Relaxed structures: MoRu6

Films of MoRu6 were cut with (001) or (100) faces. Each has the bulk's composition, and bare surfaces. Indices refer to the conventional cell of the ordered crystal (C2/m). On the cubic axes of the simpler crystal in which Mo and Ru aren't told apart, (001) is of the type {210} and (100) is of the type {310}. The in-plane lattice was held at the bulk's, and all atoms relaxed.

The (001) surface of MoRu6 (C2/m), 11.9 Å film, relaxed in r2SCAN:
14
Lattice="4.6752 0.0017 0 -1.5475 3.4732 0 0 0 24.0341" pbc="T T F"
Ru 1.511 2.755 6.646
Ru 3.896 1.736 7.39
Ru 1.581 0.704 8.187
Mo 2.36 3.133 8.955
Ru 0.027 2.093 9.908
Ru 2.295 1.023 10.784
Ru 0.017 0.008 11.615
Ru 0.779 2.429 12.419
Ru 3.177 1.415 13.25
Ru 0.769 0.343 14.126
Mo 1.565 2.778 15.079
Ru 3.891 1.734 15.847
Ru 1.576 0.702 16.644
Ru 2.413 3.156 17.388

The (100) surface of MoRu6 (C2/m), 8.4 Å film, relaxed in r2SCAN:
14
Lattice="3.8024 0 0 0 6.0277 0 0 0 20.8202" pbc="T T F"
Ru 0 4.874 6.67
Ru 1.901 3.117 7.194
Ru 0 1.192 7.702
Mo 1.901 5.402 8.342
Ru 0 3.637 8.909
Ru 1.901 1.829 9.381
Ru 0 0.044 10.113
Ru 1.901 4.176 10.708
Ru 0 2.391 11.44
Ru 1.901 0.583 11.912
Mo 0 4.846 12.479
Ru 1.901 3.028 13.118
Ru 0 1.103 13.626
Ru 1.901 5.374 14.15
